Relaxed structures: InAl2N3

One point defect at a time was put into InAl2N3: N vacancy (site 1 of 6); N vacancy (site 3 of 6). The perfect cell has 36 atoms. Its lattice was held, and the atoms relaxed.

A neutral N vacancy (site 1 of 6) in InAl2N3 (Cm), 36-atom cell, relaxed in LDA (VASP):
35
Lattice="-1.9296 0 7.3632 5.9496 -4.8154 -0.0083 5.9496 4.8154 -0.0083" pbc="T T T"
In 3.278 0 0.317
In 9.182 -1.598 0.369
In 9.182 1.598 0.369
Al 6.37 -3.21 0.783
Al 6.346 0 0.819
Al 6.37 3.21 0.783
N 6.176 -1.618 1.792
N 0.257 0 1.803
N 6.176 1.618 1.792
N 3.714 -3.225 2.442
N 3.733 0 2.409
N 3.714 3.225 2.442
Al 4.605 -1.621 2.847
Al 4.605 1.621 2.847
Al 10.582 0 2.853
In 1.786 0 3.299
In 7.716 -1.365 3.398
In 7.716 1.365 3.398
N 1.623 -1.689 4.596
N 1.623 1.689 4.596
N 4.848 -1.644 4.736
N -0.951 0 4.747
N 4.848 1.644 4.736
Al 5.839 -3.187 5.313
Al 5.839 3.187 5.313
Al 5.233 0 5.538
Al 3.152 -1.699 5.653
Al 9.326 0 5.705
Al 3.152 1.699 5.653
N 3.306 0 6.582
N 3.185 -3.241 6.713
N 3.185 3.241 6.713
N 6.04 -3.211 7.168
N 6.023 0 7.187
N 6.04 3.211 7.168

A neutral N vacancy (site 3 of 6) in InAl2N3 (Cm), 36-atom cell, spin-polarized, relaxed in LDA (VASP):
35
Lattice="-1.9296 0 7.3632 5.9496 -4.8154 -0.0083 5.9496 4.8154 -0.0083" pbc="T T T"
In 9.192 1.61 0.346
In 9.193 -1.605 0.356
In 3.243 -0.005 0.354
Al 6.35 -3.329 0.745
Al 6.35 0.119 0.745
Al 6.344 3.21 0.768
N 0.224 -0.037 1.832
N 6.174 1.642 1.824
N 3.754 -3.206 2.427
N 3.754 -0.004 2.427
N 3.691 3.21 2.445
Al 4.562 -1.605 2.932
Al 10.546 -0.022 2.879
Al 4.597 1.627 2.888
In 7.555 -1.605 3.137
In 1.78 0.021 3.32
In 7.73 1.584 3.312
N 7.57 -0.035 4.643
N 1.642 -1.605 4.663
N 1.62 1.64 4.651
N 4.887 -1.605 4.778
N -1.048 -0.002 4.766
N 4.902 1.607 4.757
Al 5.811 -3.211 5.328
Al 5.811 0.001 5.328
Al 5.813 3.21 5.329
Al 3.207 -1.605 5.713
Al 9.15 -0.028 5.658
Al 3.2 1.633 5.666
N 3.186 -3.224 6.71
N 3.186 0.014 6.71
N 3.188 3.21 6.714
N 6.016 -3.209 7.195
N 6.016 -0.001 7.195
N 6.02 3.21 7.19
